Mn2IrC2 (Cmcm)

The starting structure is that of Cr2IrB2 (Cmcm), with Cr replaced by Mn, and B replaced by C.

VASP relaxed the atoms and the lattice in PBE, with PBE PAW potentials (C, Mn_pv, Ir), a 520 eV cutoff, Gaussian smearing of 0.1 eV and 10×10×2 k-points along the computed cell's own vectors. The spins are collinear and spin–orbit coupling is left out, so no moment has an orbital part. An atom's moment is the part within a sphere round it, so the atoms' moments needn't add up to the cell's. In a test, such moments on V to Ni lay typically 0.2 to 0.4 μB from measured ordered moments. In a test, a search of spin orders like the one below ended with antiparallel spins for three in four known antiferromagnets, and with parallel ones for seven in eight ferromagnets.

Computing times, on virtual CPUs of a shared Intel Xeon server
Method | k-points | Work | Runs | Total CPU time
PBE (VASP) | 10×10×2 | 1 cell of 20 atoms, relaxed | 14 | 48 h
A total includes any relaxation, mostly from another method's geometry, and further runs for band edges, spin states, other properties or references, whose cells and meshes can differ.

A machine-learned potential finds that the relaxed structure, once disturbed, distorts and gains about 59 meV per atom or more. The atoms moved far, or the cell changed much in shape, as it relaxed. So its bonds may not be those of the starting structure. The PBE formation energy is against the pure elements, each relaxed by the same method, and has no fitted corrections. In a test on known compounds, such values lay typically 0.05 eV per atom from measured enthalpies, and over 0.18 in one case of ten.

The crystal is orthorhombic (Cmcm). Its 20-atom cell in fractional coordinates:
a, b, c = 5.309, 5.309, 14.972 Å; α, β, γ = 90°, 90°, 150.25°
C 0.8409 0.1591 0.8404
C 0.8409 0.1591 0.6596
C 0.1591 0.8409 0.1596
C 0.7005 0.2995 0.8383
C 0.2995 0.7005 0.1617
C 0.7005 0.2995 0.6617
C 0.1591 0.8409 0.3404
C 0.2995 0.7005 0.3383
Mn 0.838 0.162 0.4354
Mn 0.8705 0.1295 0.25
Mn 0.1295 0.8705 0.75
Mn 0.4133 0.5867 0.75
Mn 0.5867 0.4133 0.25
Mn 0.162 0.838 0.5646
Mn 0.162 0.838 0.9354
Mn 0.838 0.162 0.0646
Ir 0.4304 0.5696 0.9255
Ir 0.4304 0.5696 0.5745
Ir 0.5696 0.4304 0.4255
Ir 0.5696 0.4304 0.0745

Spin moments in μB, in the same order of atoms:
PBE: −0.07 −0.07 0.07 0.14 −0.14 0.14 0.07 −0.14 2.88 1.82 −1.82 1.60 −1.60 −2.88 −2.88 2.88 0.06 0.06 −0.06 −0.06

Net spin moment of the 20-atom cell: PBE gives 0.00 μB
Formation energy: PBE gives 0.334 eV/atom
Volume: PBE gives 10.47 Å³ per atom

In PBE the state given has antiparallel spins that cancel, and no gap or one of under 0.1 eV. Its spins started with sizes of 4 μB on Mn. The crystal was first relaxed from a start with parallel spins, and two other patterns of signs were then tried at that geometry. The lower lay 42 meV per atom of Mn below the first state, so it was relaxed in its turn and is the one given. The first had parallel spins, with a net moment of 13.46 μB for this cell. An order that wasn't tried may lie lower. The relaxation kept the symmetry of the atoms and their starting spins. Any distortions of under 0.02 Å were then averaged out.

As the formation energy is positive, the crystal is unstable against its elements in this method.